Relaxed structures: FeNiB2

A uniaxial stress strained FeNiB2 along [010]. Positive strain is tensile. Indices refer to the conventional cell of the ordered crystal (Pmc21). The atoms and the rest of the lattice relaxed, so that the only stress is the imposed one.

FeNiB2 (Pmc21), -1.6% uniaxial strain along [010], relaxed in PBEsol (VASP):
{"group": "Pmc2_1", "cell": {"a": 3.054, "b": 3.839, "c": 5.209}, "sites": [["B", "2a", 0, 0.3787, 0.5327], ["B", "2b", 0.5, 0.1282, 0.4694], ["Fe", "2b", 0.5, 0.3787, 0.8219], ["Ni", "2a", 0, 0.1259, 0.176]]}

FeNiB2 (Pmc21), -0.8% uniaxial strain along [010], relaxed in PBEsol (VASP):
{"group": "Pmc2_1", "cell": {"a": 3.047, "b": 3.87, "c": 5.193}, "sites": [["B", "2a", 0, 0.3787, 0.5331], ["B", "2b", 0.5, 0.1287, 0.4691], ["Fe", "2b", 0.5, 0.3793, 0.8222], ["Ni", "2a", 0, 0.1256, 0.1756]]}

FeNiB2 (Pmc21), +0.8% uniaxial strain along [010], relaxed in PBEsol (VASP):
{"group": "Pmc2_1", "cell": {"a": 3.032, "b": 3.933, "c": 5.164}, "sites": [["B", "2a", 0, 0.3787, 0.5337], ["B", "2b", 0.5, 0.1299, 0.4687], ["Fe", "2b", 0.5, 0.3804, 0.8227], ["Ni", "2a", 0, 0.1248, 0.175]]}

FeNiB2 (Pmc21), +1.6% uniaxial strain along [010], relaxed in PBEsol (VASP):
{"group": "Pmc2_1", "cell": {"a": 3.025, "b": 3.964, "c": 5.151}, "sites": [["B", "2a", 0, 0.3787, 0.5338], ["B", "2b", 0.5, 0.1306, 0.4685], ["Fe", "2b", 0.5, 0.3812, 0.823], ["Ni", "2a", 0, 0.1243, 0.1747]]}

FeNiB2 (Pmc21), +1.6% uniaxial strain along [010], other dimensions held, relaxed in PBEsol (VASP):
{"group": "Pmc2_1", "cell": {"a": 3.039, "b": 3.964, "c": 5.179}, "sites": [["B", "2a", 0, 0.3786, 0.5336], ["B", "2b", 0.5, 0.1309, 0.4688], ["Fe", "2b", 0.5, 0.381, 0.8228], ["Ni", "2a", 0, 0.1244, 0.1748]]}
